Crystal record: TaBiP2O10 (Pm)

TaBiP2O10 was modelled from TaNbV2O10 (Pm; itself made from Ta2O5 by substitution) by replacing Nb by Bi, then replacing V by P.

VASP relaxed the cell in PBE, with PBE PAW potentials (O, P, Ta_pv, Bi_d), a 520 eV cutoff, Gaussian smearing of 0.1 eV. A copy was also relaxed with the machine-learned potential MACE-MPA-0.

Computing times, on virtual CPUs of a shared server
Method | k-points | One run
PBE (VASP) | 8×8×3 | 6.6 min on 2 CPUs
r2SCAN (VASP) | 8×8×3 | 11 min on 2 CPUs
MACE-MPA-0 | n/a | under 1 s on 1 CPU
One run is the wall time to compute the 14-atom cell from scratch, at fixed geometry with those k-points, plus any analysis of its bands, orbitals and charges, which differs between methods.

A machine-learned potential finds that this structure, once disturbed, distorts and gains at least 237 meV per atom. The density of states is a broadened average over interpolated bands, and can be 20% or more from the value at the Fermi level itself. The orbitals' densities at the program's own Fermi level add up to more than the PBE density of states. Two such values in three are over 10% too low, and some by half. The formation energy's elemental references include orthorhombic P.

The crystal is monoclinic (Pm). Its primitive cell in POSCAR format:
TaBiP2O10
1.0
0 -4.2991 0.007
-3.7328 0 0
0 0.0196 -12.0257
O P Bi Ta
10 2 1 1
Direct
0.9264 0.5 0.8086
0.9951 0 0.701
0.1175 0 0.3508
0.9572 0.5 0.2503
0.5051 0 0.1259
0.4821 0.5 0.3697
0.4787 0.5 0.6343
0.9715 0.5 0.4857
0.0096 0 0.9497
0.5018 0 0.8277
0.8465 0 0.8377
0.1354 0.5 0.3688
0.0063 0 0.1451
0.067 0.5 0.6446

Formation energy (eV/atom): PBE gives −1.548
Volume per atom (Å³): PBE gives 13.78, MACE-MPA-0 gives 13.65
Density of states within 0.4 eV of E_F (states/eV per atom): PBE gives 0.38

It has no band gap in PBE, and the states at the Fermi level are mainly O p.

At 0 K, MACE-MPA-0 finds it unstable, with imaginary vibration at the zone centre (down to 491i cm⁻¹).